Computed properties of C7H9NO2Se (P1)

C7H9NO2Se was derived from C7H9NO2S (P1) by replacing S by Se.

Structure relaxed by r2SCAN+D3(BJ) in our DFT code. Also run on that structure: the hybrid HSE06+D3(BJ) (our DFT code).

Computing times, on virtual CPUs of a shared AMD EPYC server
Method | k-points | One run
r2SCAN+D3(BJ) (our DFT code) | 4×3×2 | 2.3 min on 1 CPU
r2SCAN+D3(BJ) (VASP) | 4×3×2 | not given
TASK (VASP) | 4×3×2 | not given
r2SCAN+rVV10 (VASP) | 4×3×2 | not given
HSE06+D3(BJ) (our DFT code) | 3×2×2 | 3.8 min on 1 CPU
HISS (our DFT code) | 3×2×2 | 4.1 min on 1 CPU
HSE06+BSE (VASP) | 5×3×3 | not given
One run is the wall time to compute the 40-atom cell from scratch, at fixed geometry with those k-points, plus any analysis of its bands, orbitals and charges, which differs between methods. Semilocal runs correct the energies, forces and stresses of HSE06+D3(BJ) (our DFT code) and HISS (our DFT code) for a coarse k-mesh, and a single run's time leaves them out. The time of a method with +BSE in its name includes its semilocal bands and screening, but not the run whose gap it borrows.

The formation energy's elemental references include diamond-cubic C. The HSE06+D3(BJ) k-mesh is coarse, which can put its gap about 0.05 eV off.

Property | Method and value
Band gap (eV) | r2SCAN+D3(BJ) gives 4.37, HSE06+D3(BJ) gives 5.15
Formation energy (eV/atom) | r2SCAN+D3(BJ) gives −0.139
Volume per atom (Å³) | r2SCAN+D3(BJ) gives 9.74

In r2SCAN+D3(BJ) the gap is nearly direct; the valence edge is mainly C p; the conduction edge is mainly C p. r2SCAN+rVV10 in our DFT code has no result, as its relaxation didn't settle in 14 steps. The machine-learned potential MACE-MPA-0+D3(BJ) has no result, as it relaxes the parent to another structure. Excitons were added by the Bethe-Salpeter equation (HSE06+BSE, in VASP), on PBEsol bands moved rigidly to the gap of HSE06+D3(BJ). In tests, such excitons' binding energies lay up to 35% above those of published calculations. The ions are held still. In a polar crystal their screening weakens the real binding, at times severalfold if it is well under 1 eV. The equation's k-mesh and limited bands can put its refractive index 5% off, or 10% near the absorption edge. HSE06's gap is often 1 to 3 eV too narrow in a wide-gap crystal, and about 1 eV in a thin film, which puts the excitons too low by as much, and an index up to 15% too high. In HSE06+BSE, the lowest direct exciton's binding energy is 1.68 eV, the lowest bright exciton's energy is 4.12 eV and the mean refractive index at 589 nm is 1.86. The binding energy counts from the smallest direct gap, and that exciton is dark or weak.

The crystal is triclinic (P1). Its primitive cell in POSCAR format:
C7H9NO2Se
1.0
5.0836 0 -0.0797
-0.053 8.272 -0.2384
-2.2115 -2.1182 9.3605
H C N O Se
18 14 2 4 2
Direct
0.8907 0.7448 0.379
0.9243 0.7836 0.6403
0.2346 0.0805 0.6061
0.1984 0.0426 0.3457
0.4065 0.9477 0.8216
0.6876 0.089 0.8592
0.738 0.8765 0.8459
0.0715 0.7746 0.074
0.1124 0.9785 0.0797
0.4094 0.5793 0.4795
0.4372 0.5935 0.7377
0.718 0.2664 0.6119
0.6894 0.2493 0.3546
0.9109 0.4703 0.8765
0.2652 0.5183 0.9194
0.1317 0.309 0.8663
0.6138 0.2681 0.1091
0.6324 0.4748 0.1106
0.5437 0.8917 0.3502
0.7484 0.818 0.4298
0.7663 0.8412 0.5763
0.5831 0.9358 0.6419
0.3792 0.0074 0.5571
0.3572 0.9865 0.4106
0.6048 0.9626 0.8
0.0513 0.4117 0.4048
0.2606 0.5103 0.5097
0.2744 0.5178 0.6538
0.0818 0.4289 0.6925
0.8709 0.3338 0.5831
0.8529 0.3238 0.4386
0.0994 0.433 0.8469
0.1831 0.8626 0.05
0.7214 0.3634 0.0924
0.6573 0.6987 0.0855
0.686 0.0343 0.137
0.1997 0.5629 0.2002
0.2099 0.2243 0.1543
0.5292 0.8702 0.1501
0.0571 0.3909 0.2068